Relaxed structures: CdZn2S2Se

In CdZn2S2Se, every Zn atom was replaced by Mg or Hg. Each began in the structure of CdZn2S2Se, and the atoms and the lattice relaxed within its symmetry.

CdZn2S2Se (R3m), relaxed in PBEsol+D3(BJ) (Quantum ESPRESSO):
{"group": "R3m", "cell": {"a": 3.877, "c": 29.304}, "sites": [["Cd", "3a", 0, 0, 0.5496], ["S", "3a", 0, 0, 0.4652], ["S", "3a", 0, 0, 0.6964], ["Se", "3a", 0, 0, 0.9243], ["Zn", "3a", 0, 0, 0.0063], ["Zn", "3a", 0, 0, 0.7749]]}

CdZn2S2Se (R3m), relaxed in BEEF-vdW (VASP):
{"group": "R3m", "cell": {"a": 4.023, "c": 30.258}, "sites": [["Cd", "3a", 0, 0, 0.4497], ["S", "3a", 0, 0, 0.3036], ["S", "3a", 0, 0, 0.5346], ["Se", "3a", 0, 0, 0.0762], ["Zn", "3a", 0, 0, 0.2253], ["Zn", "3a", 0, 0, 0.994]]}

CdZn2S2Se (R3m), relaxed in M06-SX (VASP):
{"group": "R3m", "cell": {"a": 3.95, "c": 29.779}, "sites": [["Cd", "3a", 0, 0, 0.4499], ["S", "3a", 0, 0, 0.3036], ["S", "3a", 0, 0, 0.5345], ["Se", "3a", 0, 0, 0.076], ["Zn", "3a", 0, 0, 0.2253], ["Zn", "3a", 0, 0, 0.994]]}

CdZn2S2Se (R3m), relaxed in HSE06 (VASP):
{"group": "R3m", "cell": {"a": 3.975, "c": 29.804}, "sites": [["Cd", "3a", 0, 0, 0.4495], ["S", "3a", 0, 0, 0.3037], ["S", "3a", 0, 0, 0.5343], ["Se", "3a", 0, 0, 0.0766], ["Zn", "3a", 0, 0, 0.2251], ["Zn", "3a", 0, 0, 0.9942]]}

CdHg2S2Se (R3m), relaxed in PBEsol+D3(BJ) (Quantum ESPRESSO):
{"group": "R3m", "cell": {"a": 4.161, "c": 30.561}, "sites": [["Cd", "3a", 0, 0, 0.4475], ["Hg", "3a", 0, 0, 0.2218], ["Hg", "3a", 0, 0, 0.9971], ["S", "3a", 0, 0, 0.3044], ["S", "3a", 0, 0, 0.5294], ["Se", "3a", 0, 0, 0.0831]]}

CdHg2S2Se (R3m), relaxed in BEEF-vdW (VASP):
{"group": "R3m", "cell": {"a": 4.335, "c": 31.84}, "sites": [["Cd", "3a", 0, 0, 0.4473], ["Hg", "3a", 0, 0, 0.2219], ["Hg", "3a", 0, 0, 0.9975], ["S", "3a", 0, 0, 0.3043], ["S", "3a", 0, 0, 0.5287], ["Se", "3a", 0, 0, 0.0836]]}

CdHg2S2Se (R3m), relaxed in M06-SX (VASP):
{"group": "R3m", "cell": {"a": 4.241, "c": 31.139}, "sites": [["Cd", "3a", 0, 0, 0.4472], ["Hg", "3a", 0, 0, 0.2219], ["Hg", "3a", 0, 0, 0.9975], ["S", "3a", 0, 0, 0.3045], ["S", "3a", 0, 0, 0.529], ["Se", "3a", 0, 0, 0.0833]]}
